Relaxed structures: C17H10N5O8S4

In C17H10N5O8S4, every S atom was replaced by Se or Te. Each began in the structure of C17H10N5O8S4, and the atoms and the lattice relaxed within its symmetry.

C17H10N5O8Se4 (P-1), relaxed in r2SCAN+D3(BJ) (VASP):
{"group": "P-1", "cell": {"a": 9.355, "b": 11.077, "c": 11.756, "alpha": 83.0, "beta": 68.76, "gamma": 66.41}, "sites": [["C", "2i", 0.0429, 0.8361, 0.5655], ["C", "2i", 0.077, 0.1769, 0.9654], ["C", "2i", 0.1099, 0.1567, 0.8382], ["C", "2i", 0.1194, 0.0858, 0.3699], ["C", "2i", 0.1752, 0.4189, 0.6067], ["C", "2i", 0.2173, 0.3976, 0.4848], ["C", "2i", 0.2543, 0.5268, 0.1354], ["C", "2i", 0.2583, 0.4368, 0.0576], ["C", "2i", 0.3004, 0.448, 0.9301], ["C", "2i", 0.3048, 0.6424, 0.0756], ["C", "2i", 0.3265, 0.6675, 0.4071], ["C", "2i", 0.337, 0.6599, 0.9473], ["C", "2i", 0.3468, 0.5652, 0.8701], ["C", "2i", 0.3778, 0.6972, 0.4898], ["C", "2i", 0.4029, 0.9218, 0.2038], ["C", "2i", 0.4495, 0.3476, 0.5234], ["C", "2i", 0.4547, 0.9595, 0.2806], ["H", "2i", 0.0094, 0.8681, 0.9786], ["H", "2i", 0.0245, 0.2821, 0.9875], ["H", "2i", 0.0557, 0.454, 0.6784], ["H", "2i", 0.1444, 0.4114, 0.428], ["H", "2i", 0.193, 0.1312, 0.9843], ["H", "2i", 0.3257, 0.391, 0.7155], ["H", "2i", 0.4095, 0.6021, 0.3284], ["H", "2i", 0.4164, 0.0701, 0.7283], ["H", "2i", 0.4551, 0.3374, 0.3437], ["H", "2i", 0.483, 0.8558, 0.1252], ["N", "2i", 0.1409, 0.1393, 0.7352], ["N", "2i", 0.2215, 0.3242, 0.1123], ["N", "2i", 0.32, 0.3873, 0.6285], ["N", "2i", 0.3597, 0.7769, 0.8964], ["N", "2i", 0.3869, 0.3538, 0.4353], ["O", "2i", 0.0897, 0.3432, 0.199], ["O", "2i", 0.2182, 0.5188, 0.2478], ["O", "2i", 0.2801, 0.8806, 0.9593], ["O", "2i", 0.2969, 0.3718, 0.862], ["O", "2i", 0.3203, 0.7096, 0.1432], ["O", "2i", 0.3247, 0.2134, 0.0706], ["O", "2i", 0.385, 0.5694, 0.7575], ["O", "2i", 0.4547, 0.7746, 0.7888], ["Se", "2i", 0.1057, 0.7425, 0.4207], ["Se", "2i", 0.1763, 0.9824, 0.2339], ["Se", "2i", 0.2164, 0.8165, 0.6193], ["Se", "2i", 0.2997, 0.0706, 0.4135]]}

C17H10N5O8Se4 (P-1), held on the lattice of C17H10N5O8S4, relaxed in r2SCAN+D3(BJ) (VASP):
{"group": "P-1", "cell": {"a": 9.268, "b": 10.887, "c": 11.694, "alpha": 82.06, "beta": 68.93, "gamma": 65.18}, "sites": [["C", "2i", 0.0367, 0.8374, 0.5645], ["C", "2i", 0.0718, 0.1795, 0.974], ["C", "2i", 0.098, 0.1532, 0.8493], ["C", "2i", 0.1287, 0.0828, 0.3717], ["C", "2i", 0.1708, 0.416, 0.6072], ["C", "2i", 0.2126, 0.3932, 0.4853], ["C", "2i", 0.2539, 0.4384, 0.059], ["C", "2i", 0.2557, 0.5263, 0.1362], ["C", "2i", 0.2939, 0.4512, 0.9312], ["C", "2i", 0.3104, 0.6415, 0.0754], ["C", "2i", 0.3266, 0.6647, 0.4083], ["C", "2i", 0.3391, 0.6622, 0.9468], ["C", "2i", 0.3445, 0.5684, 0.8701], ["C", "2i", 0.3769, 0.6952, 0.4916], ["C", "2i", 0.4173, 0.9156, 0.2064], ["C", "2i", 0.4481, 0.3479, 0.5225], ["C", "2i", 0.4691, 0.9516, 0.2847], ["H", "2i", 0.0112, 0.8661, 0.9634], ["H", "2i", 0.0172, 0.2883, 0.9912], ["H", "2i", 0.0502, 0.4503, 0.6794], ["H", "2i", 0.1381, 0.4048, 0.4292], ["H", "2i", 0.193, 0.1349, 0.989], ["H", "2i", 0.3227, 0.393, 0.7153], ["H", "2i", 0.4003, 0.0795, 0.7234], ["H", "2i", 0.4123, 0.5994, 0.3291], ["H", "2i", 0.4521, 0.3339, 0.3431], ["H", "2i", 0.4992, 0.8494, 0.1273], ["N", "2i", 0.1252, 0.131, 0.7478], ["N", "2i", 0.2176, 0.3235, 0.1146], ["N", "2i", 0.3176, 0.3875, 0.6281], ["N", "2i", 0.3621, 0.7814, 0.8959], ["N", "2i", 0.384, 0.3516, 0.435], ["O", "2i", 0.0832, 0.3436, 0.2002], ["O", "2i", 0.222, 0.5157, 0.2489], ["O", "2i", 0.2856, 0.3764, 0.8641], ["O", "2i", 0.286, 0.8859, 0.9605], ["O", "2i", 0.3246, 0.2098, 0.0745], ["O", "2i", 0.3333, 0.7052, 0.1419], ["O", "2i", 0.3823, 0.5735, 0.757], ["O", "2i", 0.453, 0.7809, 0.7866], ["Se", "2i", 0.1027, 0.7414, 0.4201], ["Se", "2i", 0.1877, 0.9799, 0.2344], ["Se", "2i", 0.2105, 0.8157, 0.6214], ["Se", "2i", 0.3108, 0.0643, 0.4174]]}
